Rb4Li4SeSTe2 (I4mm)

This crystal was built from K2Li2SeTe (P4mm) by replacing K by Rb, then replacing 50% of the Se by S in an ordered pattern.

How was it computed?
PBEsol: plane-wave DFT (GPAW), gave the structure
HSE06: hybrid DFT (VASP), at the PBEsol geometry
PET-OMat-S: machine-learned potential, relaxed for itself

Computing times, on virtual CPUs of a shared Intel Xeon server
Method | k-points | One run
PBEsol (GPAW) | 4×4×4 | 2.3 min on 2 CPUs
r2SCAN (GPAW) | 4×4×4 | 6 min on 2 CPUs
mTASK (VASP) | 4×4×4 | not given
HSE06 (VASP) | 2×2×2 | not given
DD-RSH-CAM (VASP) | 2×2×2 | not given
PET-OMat-S | n/a | under 1 s on 1 CPU
One run is the wall time to compute the 12-atom cell from scratch, at fixed geometry with those k-points, plus any analysis of its bands, orbitals and charges, which differs between methods. One run of DD-RSH-CAM (VASP) leaves out the run for its permittivity.

Spin-orbit coupling is left out of the properties listed below, though the crystal holds Te. The formation energy's elemental references include the S8 molecule.

Where are the atoms?
data_Rb4Li4SeSTe2
_symmetry_space_group_name_H-M 'I4mm'
_symmetry_Int_Tables_number 107
_cell_length_a 6.62
_cell_length_b 6.62
_cell_length_c 15.283
_cell_angle_alpha 90
_cell_angle_beta 90
_cell_angle_gamma 90
loop_
_atom_site_label
_atom_site_fract_x
_atom_site_fract_y
_atom_site_fract_z
Li1 0.242 0.242 0.3426
Rb1 0 0.5 0.4994
Rb2 0 0 0.1592
Rb3 0 0 0.659
S1 0 0 0.4237
Se1 0 0 0.9285
Te1 0 0.5 0.2412

What does the calculation predict?
Property | PBEsol | HSE06 | PET-OMat-S
Band gap (eV) | 2.26 | 3.24 | n/a
Formation energy (eV/atom) | −1.113 | n/a | −1.112
Volume per atom (Å³) | 27.90 | n/a | 29.36
Bulk modulus (GPa) | 22 | n/a | 19
Harmonic-mean electron mass (m_e) | 0.259 | n/a | n/a
Shear modulus (GPa) | 13 | n/a | 12

In PBEsol the gap is indirect; the valence edge is mainly Te p. mTASK in the program VASP disagrees on the band gap, giving 5.49 eV.

What is known of its stability?
At 0 K, PBEsol finds no imaginary vibration at the zone centre.